Relaxed structures: IrMoO5

One point defect at a time was put into strained IrMoO5: O vacancy (next to 1 Ir and 1 Mo); Mo vacancy; Ir vacancy. The perfect cell has 28 atoms. Its lattice was held, and the atoms relaxed.

IrMoO5 (Amm2), under +1.2% of biaxial strain in the (001) plane (on the ordered crystal's own axes), relaxed in PBEsol (VASP):
{"group": "Amm2", "cell": {"a": 3.792, "b": 3.95, "c": 12.287}, "sites": [["Ir", "2a", 0, 0, 0.3479], ["Mo", "2a", 0, 0, 0.6491], ["O", "2a", 0, 0, 0.1816], ["O", "2a", 0, 0, 0.5046], ["O", "2a", 0, 0, 0.8152], ["O", "2b", 0.5, 0, 0.3476], ["O", "2b", 0.5, 0, 0.654]]}

A neutral O vacancy (next to 1 Ir and 1 Mo) in IrMoO5 (Amm2), under +1.2% of biaxial strain in the (001) plane (on the ordered crystal's own axes), 28-atom cell, relaxed in PBEsol (VASP):
27
Lattice="-3.7916 1.9749 6.1433 3.7916 -1.9749 6.1433 0 7.8994 0" pbc="T T T"
O 0 4.937 0.825
O 0 0.987 1.325
Mo 0.023 2.895 1.258
Mo -0.023 6.979 1.258
O 0.046 3.083 3.003
O -0.046 6.791 3.003
O -1.949 3.011 4.808
O 1.949 6.863 4.808
Ir -0.022 3.032 4.903
O 1.895 2.998 4.948
Ir 0.022 6.842 4.903
O -1.895 6.876 4.948
O 0 0.987 5.265
O 0 4.937 5.35
O -0.019 2.993 6.936
O 0.019 6.881 6.936
Mo 0 0.987 7.155
O -1.895 4.919 7.288
O 1.895 4.956 7.288
Mo 0 4.937 7.409
O -1.793 0.997 7.528
O 1.793 0.977 7.528
O 0 4.937 9.172
Ir 0 0.987 10.932
Ir 0 4.937 11.114
O -0.088 2.928 11.482
O 0.088 6.947 11.482

A neutral Mo vacancy in IrMoO5 (Amm2), under +1.2% of biaxial strain in the (001) plane (on the ordered crystal's own axes), 28-atom cell, relaxed in PBEsol (VASP):
27
Lattice="-3.7916 1.9749 6.1433 3.7916 -1.9749 6.1433 0 7.8994 0" pbc="T T T"
O 0 0.987 0.885
O 0 4.937 0.863
Mo -0.123 2.934 1.314
Mo 0.123 6.941 1.314
O 0.022 2.943 3.068
O -0.022 6.931 3.068
O 0 0.987 4.725
O 1.893 -0.973 4.988
O -1.893 2.948 4.988
Ir 0.006 2.913 5.037
O 1.901 2.943 5.012
O -1.901 6.931 5.012
Ir -0.006 6.961 5.037
O 0 4.937 5.328
O -0.027 3.092 6.938
O 0.027 6.782 6.938
O 1.979 1.012 7.267
O 1.875 4.906 7.304
O -1.875 4.968 7.304
O -1.979 8.863 7.267
Mo 0 4.937 7.433
O 0 0.987 9.24
O 0 4.937 9.234
Ir 0 0.987 11.007
Ir 0 4.937 11.142
O 0.05 2.931 11.461
O -0.05 6.943 11.461

A neutral Ir vacancy in IrMoO5 (Amm2), under +1.2% of biaxial strain in the (001) plane (on the ordered crystal's own axes), 28-atom cell, relaxed in PBEsol (VASP):
27
Lattice="-3.7916 1.9749 6.1433 3.7916 -1.9749 6.1433 0 7.8994 0" pbc="T T T"
O 0 4.937 0.855
O 0 0.987 1.046
Mo -0.01 2.846 1.121
Mo 0.01 7.028 1.121
O 0.058 2.95 2.973
O -0.058 6.925 2.973
O -1.713 2.979 4.94
Ir 0.031 2.959 4.897
Ir -0.031 6.915 4.897
O 1.713 6.895 4.94
O 1.906 2.96 4.952
O -1.906 6.914 4.952
O 0 0.987 5.259
O 0 4.937 5.324
O 0.051 2.949 6.975
O -0.051 6.925 6.975
O 1.886 0.942 7.303
O -1.886 1.033 7.303
O -1.857 4.891 7.299
O 1.857 4.983 7.299
Mo 0 4.937 7.425
Mo 0 0.987 7.493
O 0 0.987 9.164
O 0 4.937 9.201
Ir 0 4.937 11.158
O 0.014 3.011 11.542
O -0.014 6.863 11.542
